Computed properties of Cs4CrSe3S (Cm)

Cs4CrSe3S was built from Cs4CrTe4 (I-42m) by replacing Te by Se, then replacing 25% of the Se by S in an ordered pattern.

VASP relaxed the cell in HSE06, with PBE PAW potentials (S, Cr_pv, Se, Cs_sv), a 500 eV cutoff, Gaussian smearing of 0.02 eV, 25% exact exchange screened at 0.2 1/Å, and energies, forces and stresses corrected to twice the k-points along each axis by r2SCAN's change. A copy was also relaxed with r2SCAN (VASP), the machine-learned potential PET-OMat-S and PBEsol (VASP).

Computing times, on virtual CPUs of a shared Intel Xeon server
Method | k-points | One run
HSE06 (VASP) | 2×2×2 | not given
PBEsol (VASP) | 5×5×5 | not given
r2SCAN (VASP) | 5×5×5 | not given
PET-OMat-S | n/a | under 1 s on 1 CPU
PBEsol+DMFT (w2dynamics) | 6×6×4 | 31 min on 8 CPUs
One run is the wall time to compute the 9-atom cell from scratch, at fixed geometry with those k-points, plus any analysis of its bands, orbitals and charges, which differs between methods. Semilocal runs correct the energies, forces and stresses of HSE06 (VASP) for a coarse k-mesh, and a single run's time leaves them out. DMFT's k-points and times are for primitive cells, which can have fewer atoms, and one run covers its bands and all the iterations of its loop.

The formation energy's elemental references include the S8 molecule. The HSE06 k-mesh is coarse, which can put its gap about 0.1 eV off. The spins were started parallel, and another order may lie lower.

Monoclinic, Cm (No. 8), with a = 10.165 Å, b = 10.242 Å, c = 8.564 Å, β = 124.9°
Cr 2a (0.0010, 0, 0.994)
S 2a (0.0839, 0, 0.810)
Se 4b (0.0968, 0.1833, 0.195), 2a (0.7196, 0, 0.803)
Cs 2a (0.8435, 0, 0.294), 4b (0.3593, 0.1967, 0.717), 2a (0.4400, 0, 0.275)

At 0 K, PET-OMat-S finds no imaginary vibration in a supercell of 72 atoms.

Property | HSE06 | r2SCAN | PET-OMat-S | PBEsol
Band gap (eV) | 2.01 | 1.12 | n/a | 0.60
Formation energy (eV/atom) | −1.067 | −1.193 | −0.990 | −0.961
Spin moment per atom (μB) | 0.22 | 0.22 | n/a | 0.22
Volume per atom (Å³) | 40.64 | 39.98 | 41.31 | 38.08
Bulk modulus (GPa) | n/a | n/a | 12 | n/a

In HSE06 the valence edge is mainly Se p; the conduction edge is mainly Cr d. Dynamical mean-field theory (PBEsol+DMFT in w2dynamics; U = 4.5 eV and J = 0.7 eV on Cr d; a static U of 3 eV on S p and 3 eV on Se p) describes the paramagnet at 600 K. Such results depend on U and J, and a gap is typically 0.6 eV off. The paramagnet is an insulator, whose states are 54% Cr d just below the gap and 46% just above. It has a gap of about 0.4 eV and unscreened d moments of up to 2.2 μB.